Relaxed structures: LaGe2

A uniaxial stress strained LaGe2 along [001]. Positive strain is tensile. The atoms and the rest of the lattice relaxed, so that the only stress is the imposed one.

LaGe2 (I41/amd), relaxed in HSEsol:
{"group": "I4_1/amd", "origin": 2, "cell": {"a": 4.24, "c": 15.512}, "sites": [["Ge", "8e", 0, 0.25, 0.7929], ["La", "4b", 0, 0.25, 0.375]]}

LaGe2 (I41/amd), +0.5% uniaxial strain along [001], relaxed in r2SCAN:
{"group": "I4_1/amd", "origin": 2, "cell": {"a": 4.295, "c": 15.708}, "sites": [["Ge", "8e", 0, 0.25, 0.7933], ["La", "4b", 0, 0.25, 0.375]]}

LaGe2 (I41/amd), +0.5% uniaxial strain along [001], relaxed in PBEsol:
{"group": "I4_1/amd", "origin": 2, "cell": {"a": 4.228, "c": 15.642}, "sites": [["Ge", "8e", 0, 0.25, 0.7934], ["La", "4b", 0, 0.25, 0.375]]}

LaGe2 (I41/amd), +0.5% uniaxial strain along [001], relaxed in HSE06:
{"group": "I4_1/amd", "origin": 2, "cell": {"a": 4.276, "c": 15.749}, "sites": [["Ge", "8e", 0, 0.25, 0.793], ["La", "4b", 0, 0.25, 0.375]]}

LaGe2 (I41/amd), +1% uniaxial strain along [001], relaxed in r2SCAN:
{"group": "I4_1/amd", "origin": 2, "cell": {"a": 4.288, "c": 15.786}, "sites": [["Ge", "8e", 0, 0.25, 0.7933], ["La", "4b", 0, 0.25, 0.375]]}

LaGe2 (I41/amd), +1% uniaxial strain along [001], relaxed in PBEsol:
{"group": "I4_1/amd", "origin": 2, "cell": {"a": 4.222, "c": 15.72}, "sites": [["Ge", "8e", 0, 0.25, 0.7935], ["La", "4b", 0, 0.25, 0.375]]}

LaGe2 (I41/amd), +1% uniaxial strain along [001], relaxed in HSE06:
{"group": "I4_1/amd", "origin": 2, "cell": {"a": 4.27, "c": 15.827}, "sites": [["Ge", "8e", 0, 0.25, 0.7931], ["La", "4b", 0, 0.25, 0.375]]}

LaGe2 (I41/amd), +1.5% uniaxial strain along [001], relaxed in r2SCAN:
{"group": "I4_1/amd", "origin": 2, "cell": {"a": 4.281, "c": 15.865}, "sites": [["Ge", "8e", 0, 0.25, 0.7934], ["La", "4b", 0, 0.25, 0.375]]}

LaGe2 (I41/amd), +1.5% uniaxial strain along [001], relaxed in PBEsol:
{"group": "I4_1/amd", "origin": 2, "cell": {"a": 4.215, "c": 15.798}, "sites": [["Ge", "8e", 0, 0.25, 0.7936], ["La", "4b", 0, 0.25, 0.375]]}

LaGe2 (I41/amd), +1.5% uniaxial strain along [001], relaxed in HSE06:
{"group": "I4_1/amd", "origin": 2, "cell": {"a": 4.264, "c": 15.905}, "sites": [["Ge", "8e", 0, 0.25, 0.7931], ["La", "4b", 0, 0.25, 0.375]]}

LaGe2 (I41/amd), +1.5% uniaxial strain along [001], relaxed in HSEsol:
{"group": "I4_1/amd", "origin": 2, "cell": {"a": 4.222, "c": 15.743}, "sites": [["Ge", "8e", 0, 0.25, 0.793], ["La", "4b", 0, 0.25, 0.375]]}

LaGe2 (I41/amd), +1.5% uniaxial strain along [001], other dimensions held, relaxed in r2SCAN:
{"group": "I4_1/amd", "origin": 2, "cell": {"a": 4.302, "c": 15.865}, "sites": [["Ge", "8e", 0, 0.25, 0.7934], ["La", "4b", 0, 0.25, 0.375]]}

LaGe2 (I41/amd), +1.5% uniaxial strain along [001], other dimensions held, relaxed in PBEsol:
{"group": "I4_1/amd", "origin": 2, "cell": {"a": 4.235, "c": 15.798}, "sites": [["Ge", "8e", 0, 0.25, 0.7935], ["La", "4b", 0, 0.25, 0.375]]}

LaGe2 (I41/amd), +1.5% uniaxial strain along [001], other dimensions held, relaxed in HSE06:
{"group": "I4_1/amd", "origin": 2, "cell": {"a": 4.282, "c": 15.905}, "sites": [["Ge", "8e", 0, 0.25, 0.7931], ["La", "4b", 0, 0.25, 0.375]]}
